Relaxed structures: GeSi2C3

Biaxial strain was applied to GeSi2C3 in the (001) plane. Positive strain is tensile. Indices refer to the conventional cell of the ordered crystal (Cm). The atoms and the rest of the lattice relaxed, so that the only stress is the imposed one.

GeSi2C3 (Cm), relaxed in PBEsol (Quantum ESPRESSO):
{"group": "Cm", "cell": {"a": 10.435, "b": 3.13, "c": 4.575, "beta": 115.39}, "sites": [["C", "2a", 0.0208, 0, 0.0031], ["C", "2a", 0.1673, 0, 0.973], ["C", "2a", 0.3169, 0, 0.2725], ["Ge", "2a", 0.3478, 0.5, 0.5686], ["Si", "2a", 0.1619, 0.5, 0.7274], ["Si", "2a", 0.4852, 0, 0.2054]]}

GeSi2C3 (Cm), relaxed in vdW-DF2 (VASP):
{"group": "Cm", "cell": {"a": 10.656, "b": 3.208, "c": 4.672, "beta": 115.2}, "sites": [["C", "2a", 0.021, 0, 0.0085], ["C", "2a", 0.1673, 0, 0.9685], ["C", "2a", 0.3183, 0, 0.2704], ["Ge", "2a", 0.3449, 0.5, 0.5668], ["Si", "2a", 0.1608, 0.5, 0.726], ["Si", "2a", 0.4876, 0, 0.2099]]}

GeSi2C3 (Cm), -1% biaxial strain in the (001) plane, relaxed in PBEsol (Quantum ESPRESSO):
{"group": "Cm", "cell": {"a": 10.33, "b": 3.098, "c": 4.59, "beta": 115.22}, "sites": [["C", "2a", 0.1832, 0.5, 0.7277], ["C", "2a", 0.3324, 0.5, 0.0264], ["C", "2a", 0.4796, 0.5, 0.9976], ["Ge", "2a", 0.1521, 0, 0.4315], ["Si", "2a", 0.0144, 0.5, 0.794], ["Si", "2a", 0.3382, 0, 0.2728]]}

GeSi2C3 (Cm), -1% biaxial strain in the (001) plane, relaxed in vdW-DF2 (VASP):
{"group": "Cm", "cell": {"a": 10.55, "b": 3.176, "c": 4.681, "beta": 115.01}, "sites": [["C", "2a", 0.1819, 0.5, 0.7299], ["C", "2a", 0.3325, 0.5, 0.0311], ["C", "2a", 0.4792, 0.5, 0.9919], ["Ge", "2a", 0.155, 0, 0.4333], ["Si", "2a", 0.0121, 0.5, 0.7898], ["Si", "2a", 0.3393, 0, 0.274]]}

GeSi2C3 (Cm), -1% biaxial strain in the (001) plane, relaxed in r2SCAN (VASP):
{"group": "Cm", "cell": {"a": 10.366, "b": 3.106, "c": 4.588, "beta": 115.1}, "sites": [["C", "2a", 0.0194, 0, 0.0028], ["C", "2a", 0.1676, 0, 0.9707], ["C", "2a", 0.3181, 0, 0.2739], ["Ge", "2a", 0.3468, 0.5, 0.5682], ["Si", "2a", 0.1618, 0.5, 0.7268], ["Si", "2a", 0.4864, 0, 0.2077]]}

GeSi2C3 (Cm), +1% biaxial strain in the (001) plane, relaxed in PBEsol (Quantum ESPRESSO):
{"group": "Cm", "cell": {"a": 10.539, "b": 3.161, "c": 4.56, "beta": 115.56}, "sites": [["C", "2a", 0.0213, 0, 0.0038], ["C", "2a", 0.167, 0, 0.9724], ["C", "2a", 0.317, 0, 0.2726], ["Ge", "2a", 0.3477, 0.5, 0.5687], ["Si", "2a", 0.162, 0.5, 0.7276], ["Si", "2a", 0.485, 0, 0.2048]]}

GeSi2C3 (Cm), +1% biaxial strain in the (001) plane, relaxed in vdW-DF2 (VASP):
{"group": "Cm", "cell": {"a": 10.763, "b": 3.24, "c": 4.664, "beta": 115.38}, "sites": [["C", "2a", 0.1816, 0.5, 0.7293], ["C", "2a", 0.3328, 0.5, 0.032], ["C", "2a", 0.4788, 0.5, 0.9912], ["Ge", "2a", 0.1552, 0, 0.4331], ["Si", "2a", 0.0126, 0.5, 0.7905], ["Si", "2a", 0.3391, 0, 0.2739]]}

GeSi2C3 (Cm), +1% biaxial strain in the (001) plane, relaxed in r2SCAN (VASP):
{"group": "Cm", "cell": {"a": 10.576, "b": 3.169, "c": 4.562, "beta": 115.44}, "sites": [["C", "2a", 0.02, 0, 0.004], ["C", "2a", 0.1671, 0, 0.9695], ["C", "2a", 0.3184, 0, 0.2744], ["Ge", "2a", 0.3466, 0.5, 0.5683], ["Si", "2a", 0.162, 0.5, 0.727], ["Si", "2a", 0.4859, 0, 0.2067]]}

GeSi2C3 (Cm), +2% biaxial strain in the (001) plane, relaxed in PBEsol (Quantum ESPRESSO):
{"group": "Cm", "cell": {"a": 10.579, "b": 3.192, "c": 4.547, "beta": 115.01}, "sites": [["C", "2a", 0.0216, 0, 0.0388], ["C", "2a", 0.1668, 0, 0.3618], ["C", "2a", 0.3171, 0, 0.3614], ["Ge", "2a", 0.3476, 0.5, 0.1264], ["Si", "2a", 0.1621, 0.5, 0.5965], ["Si", "2a", 0.4847, 0, 0.7651]]}

GeSi2C3 (Cm), +2% biaxial strain in the (001) plane, relaxed in vdW-DF2 (VASP):
{"group": "Cm", "cell": {"a": 10.839, "b": 3.272, "c": 4.657, "beta": 115.24}, "sites": [["C", "2a", 0.0214, 0, 0.0337], ["C", "2a", 0.1672, 0, 0.3668], ["C", "2a", 0.3184, 0, 0.3658], ["Ge", "2a", 0.3448, 0.5, 0.1225], ["Si", "2a", 0.161, 0.5, 0.5959], ["Si", "2a", 0.4873, 0, 0.7653]]}

GeSi2C3 (Cm), +2% biaxial strain in the (001) plane, relaxed in r2SCAN (VASP):
{"group": "Cm", "cell": {"a": 10.624, "b": 3.2, "c": 4.551, "beta": 114.97}, "sites": [["C", "2a", 0.0202, 0, 0.0359], ["C", "2a", 0.167, 0, 0.3651], ["C", "2a", 0.3185, 0, 0.3622], ["Ge", "2a", 0.3465, 0.5, 0.1246], ["Si", "2a", 0.1621, 0.5, 0.5972], ["Si", "2a", 0.4856, 0, 0.7649]]}

GeSi2C3 (Cm), +2% biaxial strain in the (001) plane, other dimensions held, relaxed in PBEsol (Quantum ESPRESSO):
{"group": "Cm", "cell": {"a": 10.604, "b": 3.192, "c": 4.592, "beta": 115.38}, "sites": [["C", "2a", 0.0215, 0, 0.039], ["C", "2a", 0.1669, 0, 0.3616], ["C", "2a", 0.3171, 0, 0.3615], ["Ge", "2a", 0.3474, 0.5, 0.1265], ["Si", "2a", 0.1621, 0.5, 0.5961], ["Si", "2a", 0.485, 0, 0.7654]]}

GeSi2C3 (Cm), +2% biaxial strain in the (001) plane, other dimensions held, relaxed in vdW-DF2 (VASP):
{"group": "Cm", "cell": {"a": 10.857, "b": 3.272, "c": 4.689, "beta": 115.51}, "sites": [["C", "2a", 0.0214, 0, 0.0338], ["C", "2a", 0.1672, 0, 0.3665], ["C", "2a", 0.3184, 0, 0.366], ["Ge", "2a", 0.3446, 0.5, 0.1226], ["Si", "2a", 0.161, 0.5, 0.5956], ["Si", "2a", 0.4875, 0, 0.7655]]}

GeSi2C3 (Cm), +2% biaxial strain in the (001) plane, other dimensions held, relaxed in r2SCAN (VASP):
{"group": "Cm", "cell": {"a": 10.644, "b": 3.2, "c": 4.592, "beta": 115.3}, "sites": [["C", "2a", 0.0201, 0, 0.036], ["C", "2a", 0.167, 0, 0.3649], ["C", "2a", 0.3185, 0, 0.3623], ["Ge", "2a", 0.3464, 0.5, 0.1247], ["Si", "2a", 0.1621, 0.5, 0.5968], ["Si", "2a", 0.4859, 0, 0.7652]]}
